Relaxed structures: LaY2In3Te6

In LaY2In3Te6, one Te atom in 18 (site 2 of 2) was replaced by Cl, Sb or Bi. All runs used one cell of 36 atoms, in which the atoms and the lattice relaxed.

LaY2In3Te6 (C2/m), relaxed in r2SCAN:
{"group": "C2/m", "cell": {"a": 7.778, "b": 13.461, "c": 8.487, "beta": 107.87}, "sites": [["In", "2d", 0, 0.5, 0.5], ["In", "4h", 0, 0.1646, 0.5], ["La", "2a", 0, 0, 0], ["Te", "4i", 0.2283, 0.5, 0.2191], ["Te", "8j", 0.2472, 0.1725, 0.2228], ["Y", "4g", 0, 0.3331, 0]]}

LaY2In3Te6 (C2/m), relaxed in PBEsol:
{"group": "C2/m", "cell": {"a": 7.589, "b": 13.139, "c": 8.36, "beta": 107.72}, "sites": [["In", "2d", 0, 0.5, 0.5], ["In", "4h", 0, 0.1633, 0.5], ["La", "2a", 0, 0, 0], ["Te", "4i", 0.2301, 0.5, 0.2242], ["Te", "8j", 0.2491, 0.1723, 0.2283], ["Y", "4g", 0, 0.3328, 0]]}

LaY2In3Te6 (C2/m), relaxed in HSE06:
{"group": "C2/m", "cell": {"a": 7.764, "b": 13.438, "c": 8.504, "beta": 107.72}, "sites": [["In", "2d", 0, 0.5, 0.5], ["In", "4h", 0, 0.1642, 0.5], ["La", "2a", 0, 0, 0], ["Te", "4i", 0.2272, 0.5, 0.2177], ["Te", "8j", 0.2464, 0.1726, 0.2211], ["Y", "4g", 0, 0.333, 0]]}

Cl substituting for Te (site 2 of 2) in LaY2In3Te6 (C2/m), 1 in 18, relaxed in r2SCAN:
36
Lattice="1.2683 -6.6915 8.1228 1.2808 6.6696 8.1029 -10.3031 -0.0218 8.1309" pbc="T T T"
La 0.001 0.016 0.022
In -1.318 -2.204 4.092
In -1.276 2.197 4.183
Te -3.848 2.28 6.226
Te -0.057 -4.402 6.3
Te -3.929 -2.322 6.332
Te -7.689 -0.076 6.268
Te 0.06 0.008 6.381
Te -0.04 4.377 6.38
Y -2.581 -4.465 8.141
Y -6.449 -2.247 8.159
La -2.606 -0.034 8.174
Y 1.275 2.213 8.212
Y -2.59 4.433 8.161
Te -1.173 -2.352 9.942
Te -5.341 0.062 9.873
Te -5.101 -4.384 9.984
Te -1.274 2.276 9.998
In -3.843 -2.167 12.127
In -3.872 6.618 12.121
In -0.021 -0.031 12.182
In -3.887 2.163 12.214
In -7.757 0.014 12.327
In -7.77 4.414 12.347
Te -6.508 -2.261 14.317
Te -2.493 -0.033 14.474
Te -6.519 2.263 14.493
Y -5.142 -4.47 16.08
Y -9.025 -2.247 16.178
La -5.151 -0.032 16.269
Cl -7.613 -4.346 17.468
Te -3.901 -2.41 18.025
Te -7.819 -0.107 18.055
Te -0.092 -0.017 18.054
Te -7.695 4.39 18.099
In -6.475 2.152 20.241

Cl substituting for Te (site 2 of 2) in LaY2In3Te6 (C2/m), 1 in 18, relaxed in PBEsol:
36
Lattice="1.236 -6.5265 8.0067 1.2524 6.5025 7.9841 -10.0508 -0.0261 8.012" pbc="T T T"
In -1.282 -2.129 4.04
In -1.185 2.122 4.088
Te -7.505 -0.079 6.131
Te -3.744 2.215 6.092
Te -0.055 -4.298 6.163
Te -3.834 -2.26 6.197
Te 0.049 0.001 6.264
Te -0.04 4.278 6.252
Y -2.519 -4.353 8.026
Y -6.295 -2.198 8.042
La -10.042 0 8.042
Y -2.525 4.314 8.047
La -2.546 -0.034 8.064
Y 1.243 2.163 8.092
Te -1.14 -2.296 9.848
Te -5.22 0.06 9.782
Te -5.049 4.172 9.812
Te -4.978 -4.282 9.882
Te -1.242 2.212 9.904
In -3.746 -2.1 11.955
In -0.014 -0.041 12.017
In -3.799 2.088 12.045
In -3.777 6.449 11.959
In -7.599 0.045 12.103
In -7.598 4.28 12.098
Te -6.348 -2.204 14.062
Te -2.43 -0.038 14.223
Te -6.359 2.2 14.239
Y -5.019 -4.36 15.841
Y -8.797 -2.208 15.949
La -5.024 -0.036 16.03
Cl -7.414 -4.244 17.26
Te -7.623 -0.111 17.836
Te -0.087 -0.019 17.836
Te -7.505 4.277 17.884
In -6.311 2.075 19.963

Cl substituting for Te (site 2 of 2) in LaY2In3Te6 (C2/m), 1 in 18, relaxed in HSE06:
36
Lattice="1.2733 -6.6739 8.1608 1.2878 6.6508 8.1394 -10.2753 -0.0241 8.1562" pbc="T T T"
In -1.309 -2.192 4.101
In -1.289 2.179 4.199
Te -0.048 -4.385 6.339
Te -7.652 -0.068 6.307
Te -3.843 2.28 6.279
Te -3.912 -2.32 6.368
Te 0.075 0.008 6.413
Te -0.033 4.359 6.41
La 1.269 -6.667 8.166
Y -2.57 -4.453 8.173
Y -6.427 -2.245 8.187
La -2.591 -0.035 8.202
Y 1.281 2.207 8.239
Y -2.576 4.422 8.195
Te -5.322 0.055 9.903
Te -1.169 -2.347 9.97
Te -1.262 2.271 10.02
In -3.823 -2.162 12.18
In -0.01 -0.031 12.234
In -3.845 6.606 12.182
In -3.862 2.146 12.262
In -7.715 0.002 12.386
In -7.725 4.415 12.39
Te -6.475 -2.272 14.403
Te -2.468 -0.035 14.547
Te -6.486 2.259 14.556
Y -5.116 -4.46 16.166
Y -8.996 -2.242 16.241
La -5.125 -0.032 16.334
Cl -7.601 -4.344 17.535
Te -3.877 -2.402 18.095
Te -7.796 -0.107 18.113
Te -0.074 -0.016 18.118
Te -3.799 2.278 18.146
Te -7.667 4.373 18.151
In -6.439 2.139 20.326

Sb substituting for Te (site 2 of 2) in LaY2In3Te6 (C2/m), 1 in 18, relaxed in r2SCAN:
36
Lattice="1.3028 -6.7178 7.9886 1.3007 6.7241 7.9941 -10.3512 0.005 7.9826" pbc="T T T"
In -1.274 -2.194 4.019
In -5.182 0.018 4.025
Te -0.047 -4.398 6.198
Te -3.918 -2.309 6.199
Te -7.658 0.012 6.234
Te 0.108 -0.004 6.228
Te -3.926 2.322 6.219
Te -0.051 4.4 6.198
Y -2.586 -4.474 7.995
La -10.338 0.011 7.992
La -2.573 0.013 7.992
Y -6.484 2.248 8.022
Y 1.299 2.251 7.984
Y -2.577 4.476 7.999
Te -1.256 -2.317 9.804
Te -5.252 -0.01 9.779
Te -1.237 2.326 9.798
In 0.163 -4.496 11.809
In -7.836 0.127 11.788
In -7.747 -4.507 12.016
In -3.893 -2.228 12.02
In 0.023 -0.006 12.019
In -3.891 2.222 11.996
Te -6.505 -2.329 14.203
Te -2.484 0.002 14.221
Te -6.511 2.337 14.18
Y -9.04 -2.254 16.003
La -5.179 0.007 15.969
Y -5.17 4.485 15.979
Sb -7.723 -4.414 17.831
Te -3.822 -2.294 17.792
Te -7.848 0.017 17.751
Te -0.078 0.015 17.764
Te -3.829 2.321 17.776
Te -7.704 4.405 17.784
In -6.515 -2.304 19.802

Sb substituting for Te (site 2 of 2) in LaY2In3Te6 (C2/m), 1 in 18, relaxed in PBEsol:
36
Lattice="1.2695 -6.555 7.886 1.2675 6.56 7.8906 -10.0996 0.0043 7.8817" pbc="T T T"
In -1.136 2.152 3.819
In -1.248 -2.129 3.961
In -5.057 0.011 3.964
Te -0.046 -4.296 6.08
Te -3.826 -2.253 6.076
Te -7.483 -0.001 6.108
Te 0.109 -0.003 6.107
Te -3.821 2.262 6.083
Te -0.043 4.3 6.076
Y -2.523 -4.361 7.892
La -10.088 0.014 7.902
La -2.512 0.009 7.885
Y 1.268 2.201 7.885
Y -2.516 4.364 7.893
Te -1.229 -2.254 9.718
Te -5.124 -0.006 9.681
Te -1.211 2.264 9.711
In -7.631 0.102 11.686
In -3.794 2.148 11.836
In -3.797 -2.151 11.854
In 0.017 -0.002 11.855
Te -6.354 -2.256 13.967
Te -2.429 0.002 13.998
Te -6.357 2.275 13.956
Y -5.061 -4.358 15.792
Y -8.821 -2.205 15.8
La -5.054 0.004 15.767
Y -5.046 4.371 15.775
Sb -7.528 -4.305 17.631
Te -3.729 -2.241 17.596
Te -7.658 0.019 17.563
Te -0.083 0.011 17.574
Te -3.739 2.261 17.59
Te -7.518 4.297 17.599
In -6.348 -2.221 19.589
In -6.298 2.143 19.747

Sb substituting for Te (site 2 of 2) in LaY2In3Te6 (C2/m), 1 in 18, relaxed in HSE06:
36
Lattice="1.2973 -6.7048 8.0137 1.2931 6.7079 8.0169 -10.328 0.0052 8.0112" pbc="T T T"
In -1.269 -2.184 4.031
In -5.171 0.018 4.034
Te -0.046 -4.39 6.232
Te -3.91 -2.307 6.232
Te -0.052 4.388 6.234
Te -7.648 0.007 6.259
Te 0.112 -0.004 6.262
Te -3.923 2.319 6.253
Y -2.58 -4.463 8.022
La -10.315 0.014 8.025
La -2.57 0.013 8.014
Y -6.472 2.243 8.044
Y 1.292 2.247 8.013
Y -2.576 4.463 8.024
Te -1.255 -2.312 9.818
Te -5.246 -0.011 9.793
Te -1.237 2.32 9.817
In -7.816 0.121 11.839
In 0.161 -4.495 11.855
In -3.888 2.21 12.032
In -3.888 -2.218 12.054
In 0.018 -0.01 12.055
Te -6.504 2.33 14.239
Te -6.5 -2.32 14.259
Te -2.481 0.001 14.277
La -5.172 0.003 16.019
Y -5.163 4.473 16.025
Y -9.023 -2.253 16.059
Te -3.821 -2.292 17.833
Te -7.833 0.014 17.802
Te -0.085 0.012 17.808
Te -3.828 2.316 17.814
Te -7.689 4.395 17.828
Sb -7.706 -4.407 17.879
In -6.508 -2.299 19.871
In -6.439 2.205 20.071

Bi substituting for Te (site 2 of 2) in LaY2In3Te6 (C2/m), 1 in 18, relaxed in r2SCAN:
36
Lattice="1.3072 -6.7242 7.9983 1.3028 6.732 8.0055 -10.3634 0.0077 7.9909" pbc="T T T"
In -1.276 -2.201 4.015
In -5.19 0.013 4.02
Te -0.045 -4.401 6.207
Te -3.922 -2.311 6.205
Te -7.662 0.018 6.25
Te 0.104 0.003 6.229
Te -3.917 2.326 6.215
Te -0.056 4.402 6.203
Y -2.589 -4.478 8
Y 1.298 -2.239 8.017
La -2.574 0.012 7.999
Y -6.46 2.251 8.019
Y 1.302 2.254 7.993
Y -2.58 4.485 8.009
Te -1.263 -2.317 9.811
Te -5.251 -0.01 9.783
Te -1.237 2.33 9.804
In -7.82 0.086 11.835
In 0.123 -4.5 11.854
In -3.9 -2.223 12.025
In 0.021 0.001 12.027
In -3.893 2.226 12.01
Te -6.512 -2.334 14.231
Te -2.487 0.005 14.239
Te -6.514 2.344 14.202
La -5.183 0.01 15.99
Y -5.172 4.491 15.999
La -9.059 6.729 15.993
Te -3.816 -2.294 17.806
Te -7.859 0.026 17.764
Te -0.078 0.018 17.781
Te -3.83 2.325 17.796
Te -7.712 4.409 17.798
Bi -7.726 -4.416 17.881
In -6.495 -2.264 19.867
In -6.455 2.224 20.03

Bi substituting for Te (site 2 of 2) in LaY2In3Te6 (C2/m), 1 in 18, relaxed in PBEsol:
36
Lattice="1.2735 -6.5618 7.896 1.2692 6.5679 7.9017 -10.1121 0.0068 7.8906" pbc="T T T"
In -1.185 2.153 3.85
In -1.249 -2.134 3.957
In -5.063 0.009 3.962
Te -0.046 -4.299 6.085
Te -3.829 -2.254 6.082
Te -7.484 0.007 6.124
Te 0.103 0.004 6.108
Te -3.816 2.267 6.085
Te -0.052 4.299 6.081
Y -2.526 -4.365 7.895
Y 1.265 -2.191 7.913
La -2.514 0.008 7.895
Y -6.308 2.201 7.907
Y 1.27 2.204 7.893
Y -2.519 4.373 7.905
La 1.27 6.56 7.904
Te -1.236 -2.257 9.725
Te -5.124 -0.007 9.688
Te -1.212 2.268 9.717
In -7.614 0.059 11.735
In -3.803 -2.148 11.862
In 0.015 0.002 11.863
In -3.797 2.153 11.85
Te -6.359 -2.264 13.995
Te -2.433 0.004 14.016
Te -6.36 2.281 13.978
La -5.059 0.006 15.789
Y -5.048 4.377 15.796
Te -3.726 -2.24 17.613
Te -7.67 0.025 17.577
Te -0.082 0.015 17.59
Te -3.74 2.264 17.609
Te -7.527 4.303 17.612
Bi -7.536 -4.309 17.685
In -6.33 -2.178 19.65
In -6.306 2.15 19.765

Bi substituting for Te (site 2 of 2) in LaY2In3Te6 (C2/m), 1 in 18, relaxed in HSE06:
36
Lattice="1.3012 -6.7113 8.0237 1.2948 6.7161 8.0287 -10.3406 0.008 8.0206" pbc="T T T"
In -1.271 -2.191 4.027
In -5.179 0.015 4.031
Te -0.045 -4.393 6.242
Te -3.915 -2.309 6.239
Te -0.058 4.389 6.239
Te -7.653 0.012 6.275
Te 0.107 0.004 6.263
Te -3.915 2.324 6.252
Y -2.583 -4.466 8.027
Y 1.291 -2.237 8.044
La -2.572 0.012 8.023
Y -6.448 2.246 8.042
Y 1.295 2.25 8.023
Y -2.58 4.473 8.035
Te -1.262 -2.312 9.826
Te -5.245 -0.011 9.798
Te -1.239 2.323 9.824
In 0.124 -4.5 11.897
In -7.803 0.084 11.885
In -3.891 2.214 12.048
In -3.895 -2.212 12.061
In 0.016 -0.003 12.064
Te -6.509 -2.325 14.287
Te -2.485 0.004 14.297
Te -6.508 2.336 14.262
La -5.177 0.007 16.042
Y -5.167 4.479 16.047
La -9.044 6.715 16.05
Te -3.816 -2.291 17.849
Te -7.845 0.023 17.817
Te -0.086 0.015 17.826
Te -3.83 2.32 17.835
Te -7.698 4.4 17.844
Bi -7.71 -4.409 17.93
In -6.49 -2.262 19.937
In -6.448 2.213 20.092
